Computed properties of CdSnTe3 (R3m)

The starting structure is that of Bi2Te3 (R-3m), with Bi replaced by equal parts of Cd and Sn in one ordered arrangement.

GPAW relaxed the cell in PBE, with GPAW's PBE PAW data sets, plane waves to 550 eV, Gaussian smearing of 0.1 eV. A copy was also relaxed with the machine-learned potential PET-OMat-S.

Computing times, on virtual CPUs of a shared server
Method | k-points | One run
PBE (GPAW) | 9×9×9 | 8.1 min on 2 CPUs
PET-OMat-S | n/a | under 1 s on 1 CPU
One run is the wall time to compute the 5-atom cell from scratch, at fixed geometry with those k-points, plus any analysis of its bands, orbitals and charges, which differs between methods.

The density of states is a broadened average over interpolated bands, and can be 20% or more from the value at the Fermi level itself.

Trigonal, R3m (No. 160, hexagonal axes), with a = 4.381 Å, c = 27.629 Å
Cd 3a (0, 0, 0.4027)
Sn 3a (0, 0, 0.6000)
Te 3a (0, 0, 0.2072), 3a (0, 0, 0.0023), 3a (0, 0, 0.7879)

Property | Method and value
Formation energy (eV/atom) | PBE gives −0.166, PET-OMat-S gives −0.186
Volume per atom (Å³) | PBE gives 30.61, PET-OMat-S gives 30.79
Bulk modulus (GPa) | PET-OMat-S gives 42
Density of states at E_F (states/eV per atom) | PBE gives 0.55

It has no band gap in PBE, and the states at the Fermi level are mainly Te p.

At 0 K, PET-OMat-S finds no imaginary vibration in a supercell of 80 atoms.